Crystal record: InGa5As3Sb3 (Cm)

The starting structure is that of GaAs (F-43m), with 1/6 of the Ga replaced by In and 1/2 of the As replaced by Sb in one ordered arrangement.

The geometry is from PBE (VASP, 450 eV cutoff) under symmetry constraints. Values from the machine-learned potential SevenNet-l3i5 follow a separate relaxation.

Computing times, on virtual CPUs of a shared server
Method | k-points | One run
PBE (VASP) | 6×6×2 | not given
r2SCAN (GPAW) | 6×6×2 | 36 min on 8 CPUs
HSE06 (VASP) | 3×3×1 | not given
SevenNet-l3i5 | n/a | under 1 s on 1 CPU
One run is the wall time to compute the 12-atom cell from scratch, at fixed geometry with those k-points, plus any analysis of its bands, orbitals and charges, which differs between methods.

data_InGa5As3Sb3
_symmetry_space_group_name_H-M 'Cm'
_symmetry_Int_Tables_number 8
_cell_length_a 14.207
_cell_length_b 4.286
_cell_length_c 12.104
_cell_angle_alpha 90
_cell_angle_beta 115.2
_cell_angle_gamma 90
loop_
_atom_site_label
_atom_site_fract_x
_atom_site_fract_y
_atom_site_fract_z
Ga1 0.0085 0 0.008
Ga2 0.3317 0 0.1776
Ga3 0.9896 0 0.492
Ga4 0.3371 0 0.6568
Ga5 0.6726 0 0.8325
As1 0.489 0 0.3776
As2 0.8364 0 0.5429
As3 0.1668 0 0.2056
In1 0.6606 0 0.3339
Sb1 0.1669 0 0.6992
Sb2 0.5032 0 0.8745
Sb3 0.8377 0 0.0494

In has 4 As at 2.67 to 2.71 Å.

At 0 K, SevenNet-l3i5 finds no imaginary vibration in a supercell of 48 atoms.

Property | PBE | SevenNet-l3i5
Formation energy (eV/atom) | −0.221 | −0.217
Volume per atom (Å³) | 27.79 | 27.50
Bulk modulus (GPa) | n/a | 43

It has no band gap in PBE.